Relaxed structures: NbN

In NbN, every N atom was replaced by C, P or As. Each began in the structure of NbN, and the atoms and the lattice relaxed within its symmetry.

NbP (Fm-3m), unstable to distortion according to a learned potential, relaxed in PBEsol (VASP):
{"group": "Fm-3m", "cell": {"a": 5.021}, "sites": [["Nb", "4b", 0, 0, 0.5], ["P", "4a", 0, 0, 0]]}

NbAs (Fm-3m), unstable to distortion according to a learned potential, relaxed in PBEsol (VASP):
{"group": "Fm-3m", "cell": {"a": 5.215}, "sites": [["As", "4a", 0, 0, 0], ["Nb", "4b", 0, 0, 0.5]]}

NbAs (Fm-3m), unstable to distortion according to a learned potential, relaxed in r2SCAN (VASP):
{"group": "Fm-3m", "cell": {"a": 5.259}, "sites": [["As", "4a", 0, 0, 0], ["Nb", "4b", 0, 0, 0.5]]}

NbC (Fm-3m), held on the lattice of NbN, relaxed in PBEsol (VASP):
{"group": "Fm-3m", "cell": {"a": 4.378}, "sites": [["C", "4a", 0, 0, 0], ["Nb", "4b", 0, 0, 0.5]]}
